Computed properties of Sn2SiGe (P63mc)

Sn2SiGe was modelled from SnGe (P63/mmc; itself made from Ge by substitution) by replacing 50% of the Ge by Si in an ordered pattern.

The geometry is from r2SCAN (VASP, 500 eV cutoff) under symmetry constraints. Single-point runs followed with the hybrid HSE06 (VASP). Values from PBEsol (VASP) and the machine-learned potential MACE-MPA-0 follow a separate relaxation.

Computing times, on virtual CPUs of a shared Intel Xeon server
Method | k-points | One run
r2SCAN (VASP) | 10×10×3 | not given
r2SCAN (GPAW) | 10×10×3 | 5.8 min on 8 CPUs
PBEsol (VASP) | 10×10×3 | not given
SCAN (VASP) | 10×10×3 | not given
OFR2 (VASP) | 10×10×3 | not given
HSE06 (VASP) | 10×10×4 | not given
MACE-MPA-0 | n/a | under 1 s on 1 CPU
One run is the wall time to compute the 8-atom cell from scratch, at fixed geometry with those k-points, plus any analysis of its bands, orbitals and charges, which differs between methods. HSE06 (VASP) takes its exact exchange from every second k-point along each axis.

The density of states is a broadened average over interpolated bands, and can be 20% or more from the value at the Fermi level itself.

{"space_group": "P63mc (No. 186)", "abc_angstrom": [4.284, 4.284, 14.03], "angles": [90, 90, 120], "sites": [["Si", "2a", 0, 0, 0.4135], ["Ge", "2a", 0, 0, 0.0844], ["Sn", "2b", 0.3333, 0.6667, 0.3526], ["Sn", "2b", 0.3333, 0.6667, 0.1495]]}

Property | Method and value
Band gap (eV) | r2SCAN gives 0.05, HSE06 gives 0.40, PBEsol gives 0.00
Formation energy (eV/atom) | r2SCAN gives 0.079, PBEsol gives 0.072, MACE-MPA-0 gives 0.089
Volume per atom (Å³) | r2SCAN gives 27.87, PBEsol gives 27.62, MACE-MPA-0 gives 27.99
Bulk modulus (GPa) | MACE-MPA-0 gives 52
Density of states within 0.4 eV of E_F (states/eV per atom) | PBEsol gives 0.06

The r2SCAN gap is so narrow that the bands may be crossed or inverted.

At 0 K, MACE-MPA-0 finds no imaginary vibration in a supercell of 32 atoms. In r2SCAN it is unstable against its elements.